Relaxed structures: ErNi4Au

In ErNi4Au, every Au atom was replaced by Ag or In. Each began in the structure of ErNi4Au, and the atoms and the lattice relaxed within its symmetry.

ErNi4Au (F-43m), spin-polarized, relaxed in PBEsol (VASP):
{"group": "F-43m", "cell": {"a": 6.847}, "sites": [["Au", "4b", 0, 0, 0.5], ["Er", "4d", 0.25, 0.25, 0.75], ["Ni", "16e", 0.1255, 0.1255, 0.1255]]}

ErNi4In (F-43m), spin-polarized, relaxed in PBEsol (VASP):
{"group": "F-43m", "cell": {"a": 6.921}, "sites": [["Er", "4d", 0.25, 0.25, 0.75], ["In", "4b", 0, 0, 0.5], ["Ni", "16e", 0.1258, 0.1258, 0.1258]]}

ErNi4In (F-43m), held on the lattice of ErNi4Au, spin-polarized, relaxed in PBEsol (VASP):
{"group": "F-43m", "cell": {"a": 6.847}, "sites": [["Er", "4d", 0.25, 0.25, 0.75], ["In", "4b", 0, 0, 0.5], ["Ni", "16e", 0.1257, 0.1257, 0.1257]]}
